Relaxed structures: Cd5HgTe6

One point defect at a time was put into Cd5HgTe6: Cd vacancy (site 2 of 3); Te vacancy (site 4 of 4). The perfect cell has 24 atoms. Its lattice was held, and the atoms relaxed.

Cd5HgTe6 (R3), relaxed in r2SCAN:
{"group": "R3", "cell": {"a": 8.024, "c": 22.804}, "sites": [["Cd", "3a", 0, 0, 0.4998], ["Cd", "3a", 0, 0, 0.8332], ["Cd", "9b", 0.0001, 0.6662, 0], ["Hg", "3a", 0, 0, 0.1662], ["Te", "3a", 0, 0, 0.0413], ["Te", "3a", 0, 0, 0.3752], ["Te", "3a", 0, 0, 0.7086], ["Te", "9b", 0.0001, 0.6661, 0.2086]]}

Cd5HgTe6 (R3), relaxed in PBEsol:
{"group": "R3", "cell": {"a": 7.941, "c": 22.565}, "sites": [["Cd", "3a", 0, 0, 0.4998], ["Cd", "3a", 0, 0, 0.8333], ["Cd", "9b", 0, 0.6662, 0], ["Hg", "3a", 0, 0, 0.1662], ["Te", "3a", 0, 0, 0.0413], ["Te", "3a", 0, 0, 0.3751], ["Te", "3a", 0, 0, 0.7086], ["Te", "9b", 0.0001, 0.6661, 0.2086]]}

Cd5HgTe6 (R3), relaxed in r2SCAN+rVV10:
{"group": "R3", "cell": {"a": 7.97, "c": 22.674}, "sites": [["Cd", "3a", 0, 0, 0.4998], ["Cd", "3a", 0, 0, 0.8332], ["Cd", "9b", 0.0001, 0.6661, 0.9999], ["Hg", "3a", 0, 0, 0.1661], ["Te", "3a", 0, 0, 0.0413], ["Te", "3a", 0, 0, 0.3752], ["Te", "3a", 0, 0, 0.7087], ["Te", "9b", 0.0001, 0.6662, 0.2086]]}

A neutral Cd vacancy (site 2 of 3) in Cd5HgTe6 (R3), 24-atom cell, spin-polarized, relaxed in r2SCAN:
23
Lattice="-8.024 0 0 4.012 -6.949 0 0 4.6326 15.2029" pbc="T T T"
Cd -2.676 -4.629 0.126
Cd 1.341 -2.316 0.126
Cd -2.677 -0.003 0.126
Te -2.764 -4.782 2.941
Te 1.253 -2.164 2.941
Te -2.501 -0.003 2.941
Hg 0 -4.633 3.584
Cd -4.012 -2.316 3.716
Te 0 0 6.468
Te 0 -4.633 6.589
Te -4.012 -2.316 6.628
Cd 1.292 -2.266 7.533
Cd -2.609 0.014 7.533
Cd -6.708 2.252 7.533
Te 1.328 -2.311 10.426
Te -2.665 0.005 10.426
Te -6.687 2.306 10.426
Hg -4.012 -2.316 11.429
Cd -4.012 2.316 11.43
Cd 0 0 11.451
Te -4.012 -2.316 14.272
Te 0 0 14.3
Te -4.012 2.316 14.286

A neutral Cd vacancy (site 2 of 3) in Cd5HgTe6 (R3), 24-atom cell, spin-polarized, relaxed in PBEsol:
23
Lattice="-7.9406 0 0 3.9703 -6.8768 0 0 4.5845 15.0436" pbc="T T T"
Cd -2.652 -4.586 0.143
Cd 1.325 -2.287 0.143
Cd -2.643 -0.004 0.143
Te -2.751 -4.767 2.932
Te 1.217 -2.111 2.932
Te -2.437 0.001 2.932
Hg 0 -4.585 3.582
Cd -3.97 -2.292 3.664
Te 0 0 6.305
Te 0 -4.585 6.524
Te -3.97 -2.292 6.549
Cd 1.27 -2.217 7.443
Cd -2.555 0.008 7.443
Cd -6.656 2.209 7.443
Te 1.311 -2.284 10.307
Te -2.633 0.007 10.307
Te -6.618 2.277 10.307
Hg -3.97 -2.292 11.294
Cd 0 0 11.343
Cd -3.97 2.292 11.312
Te -3.97 -2.292 14.117
Te -3.97 2.292 14.145
Te 0 0 14.166

A neutral Cd vacancy (site 2 of 3) in Cd5HgTe6 (R3), 24-atom cell, spin-polarized, relaxed in r2SCAN+rVV10:
23
Lattice="-7.9702 0 0 3.9851 -6.9024 0 0 4.6016 15.1159" pbc="T T T"
Cd -2.666 -4.607 0.143
Cd 1.329 -2.29 0.143
Cd -2.648 -0.005 0.143
Te -2.766 -4.789 2.946
Te 1.221 -2.112 2.946
Te -2.44 -0.001 2.946
Hg 0 -4.602 3.558
Cd -3.985 -2.301 3.685
Te 0 0 6.368
Te 0 -4.602 6.545
Te -3.985 -2.301 6.586
Cd 1.276 -2.239 7.481
Cd -2.577 0.014 7.481
Cd -6.669 2.225 7.481
Te 1.314 -2.292 10.357
Te -2.642 0.008 10.357
Te -6.642 2.283 10.357
Hg -3.985 -2.301 11.343
Cd 0 0 11.406
Cd -3.985 2.301 11.372
Te -3.985 -2.301 14.175
Te 0 0 14.239
Te -3.985 2.301 14.214

A neutral Te vacancy (site 4 of 4) in Cd5HgTe6 (R3), 24-atom cell, relaxed in r2SCAN:
23
Lattice="-8.024 0 0 4.012 -6.949 0 0 4.6326 15.2029" pbc="T T T"
Cd -6.364 -1.762 0.203
Te -2.58 -4.541 2.595
Te -2.703 0.128 2.587
Te 1.321 -2.331 2.907
Cd 0.017 0.122 3.596
Cd -3.951 -2.222 3.701
Hg -0.141 -4.847 4.009
Te -0.033 0.023 6.521
Te -4 -2.341 6.64
Te -0.039 -4.652 6.819
Cd 1.324 -2.23 7.625
Cd -2.627 -0.06 7.698
Cd -6.788 2.252 7.772
Te 1.218 -2.341 10.532
Te -2.656 -0.12 10.583
Te -6.878 1.994 10.66
Hg -4.052 -2.495 11.401
Cd -4.133 2.22 11.381
Cd -0.204 -0.362 12.18
Te -3.85 2.324 14.24
Te -4.116 -2.179 14.277
Cd 0.802 -1.823 14.801
Cd -2.073 -0.18 14.822

A neutral Te vacancy (site 4 of 4) in Cd5HgTe6 (R3), 24-atom cell, relaxed in PBEsol:
23
Lattice="-7.9406 0 0 3.9703 -6.8768 0 0 4.5845 15.0436" pbc="T T T"
Cd -6.292 -1.737 0.199
Te -2.548 -4.486 2.548
Te -2.672 0.133 2.55
Te 1.314 -2.3 2.891
Cd 0.018 0.136 3.555
Cd -3.896 -2.196 3.668
Hg -0.112 -4.738 3.939
Te -0.035 0.021 6.448
Te -3.959 -2.321 6.575
Te -0.041 -4.606 6.742
Cd 1.304 -2.214 7.548
Cd -2.601 -0.057 7.62
Cd -6.716 2.222 7.694
Te 1.192 -2.319 10.43
Te -2.633 -0.129 10.48
Te -6.824 1.952 10.556
Hg -4.024 -2.48 11.289
Cd -4.103 2.187 11.261
Cd -0.213 -0.366 12.077
Te -4.086 -2.148 14.13
Te -3.797 2.288 14.09
Cd 0.798 -1.814 14.645
Cd -2.032 -0.184 14.649

A neutral Te vacancy (site 4 of 4) in Cd5HgTe6 (R3), 24-atom cell, relaxed in r2SCAN+rVV10:
23
Lattice="-7.9702 0 0 3.9851 -6.9024 0 0 4.6016 15.1159" pbc="T T T"
Cd -6.334 -1.777 0.187
Te -2.555 -4.511 2.56
Te -2.696 0.13 2.565
Te 1.3 -2.34 2.887
Cd 0.016 0.117 3.547
Cd -3.928 -2.215 3.671
Hg -0.149 -4.815 4.011
Te -0.032 0.028 6.458
Te -3.97 -2.328 6.595
Te -0.041 -4.62 6.801
Cd 1.318 -2.202 7.58
Cd -2.599 -0.064 7.658
Cd -6.753 2.231 7.743
Te 1.197 -2.308 10.472
Te -2.625 -0.124 10.526
Te -6.844 1.97 10.616
Hg -4.04 -2.475 11.338
Cd -4.103 2.203 11.31
Cd -0.198 -0.344 12.149
Te -4.092 -2.15 14.2
Te -3.811 2.307 14.158
Cd 0.81 -1.797 14.722
Cd -2.025 -0.165 14.724
